Relaxed structures: FeCo2Ir2ZnGa2

The Co and Ir atoms of FeCo2Ir2ZnGa2 were arranged in different patterns on the sites that they share. All patterns used one cell of 16 atoms with 8 of these sites, and the atoms and the lattice relaxed.

FeCo2Ir2ZnGa2 (P4mm), spin-polarized, relaxed in r2SCAN:
{"group": "P4mm", "cell": {"a": 4.164, "c": 5.819}, "sites": [["Co", "2c", 0, 0.5, 0.2452], ["Fe", "1b", 0.5, 0.5, 0.0253], ["Ga", "1a", 0, 0, 0.0121], ["Ga", "1b", 0.5, 0.5, 0.486], ["Ir", "2c", 0, 0.5, 0.7518], ["Zn", "1a", 0, 0, 0.4826]]}

FeCo2Ir2ZnGa2 (P4mm), spin-polarized, relaxed in PBEsol:
{"group": "P4mm", "cell": {"a": 4.138, "c": 5.788}, "sites": [["Co", "2c", 0, 0.5, 0.245], ["Fe", "1b", 0.5, 0.5, 0.0241], ["Ga", "1a", 0, 0, 0.0145], ["Ga", "1b", 0.5, 0.5, 0.4833], ["Ir", "2c", 0, 0.5, 0.7527], ["Zn", "1a", 0, 0, 0.4827]]}

FeCo2Ir2ZnGa2 (P-4m2), spin-polarized, relaxed in r2SCAN:
{"group": "P-4m2", "cell": {"a": 4.179, "c": 5.865}, "sites": [["Co", "2g", 0, 0.5, 0.7516], ["Fe", "1a", 0, 0, 0], ["Ga", "1b", 0.5, 0.5, 0], ["Ga", "1d", 0, 0, 0.5], ["Ir", "2g", 0, 0.5, 0.2454], ["Zn", "1c", 0.5, 0.5, 0.5]]}

FeCo2Ir2ZnGa2 (P-4m2), spin-polarized, relaxed in PBEsol:
{"group": "P-4m2", "cell": {"a": 4.139, "c": 5.843}, "sites": [["Co", "2g", 0, 0.5, 0.254], ["Fe", "1d", 0, 0, 0.5], ["Ga", "1a", 0, 0, 0], ["Ga", "1c", 0.5, 0.5, 0.5], ["Ir", "2g", 0, 0.5, 0.7461], ["Zn", "1b", 0.5, 0.5, 0]]}

FeCo2Ir2ZnGa2 (Fmm2), spin-polarized, relaxed in PBEsol:
{"group": "Fmm2", "cell": {"a": 8.264, "b": 8.269, "c": 11.653}, "sites": [["Co", "4a", 0, 0, 0.1254], ["Co", "4a", 0, 0, 0.3751], ["Co", "8b", 0.25, 0.25, 0.1274], ["Fe", "8d", 0.2357, 0, 0.2436], ["Ga", "8c", 0, 0.2393, 0.2464], ["Ga", "8d", 0.2489, 0, 0.0043], ["Ir", "4a", 0, 0, 0.6283], ["Ir", "4a", 0, 0, 0.8725], ["Ir", "8b", 0.25, 0.25, 0.3732], ["Zn", "8c", 0, 0.249, 0.0044]]}

FeCo2Ir2ZnGa2 (Imma), spin-polarized, relaxed in PBEsol:
{"group": "Imma", "cell": {"a": 5.858, "b": 11.695, "c": 5.813}, "sites": [["Co", "8g", 0.25, 0.1256, 0.75], ["Fe", "4e", 0, 0.25, 0.9724], ["Ga", "4a", 0, 0, 0], ["Ga", "4e", 0, 0.25, 0.5199], ["Ir", "8g", 0.25, 0.128, 0.25], ["Zn", "4b", 0, 0, 0.5]]}
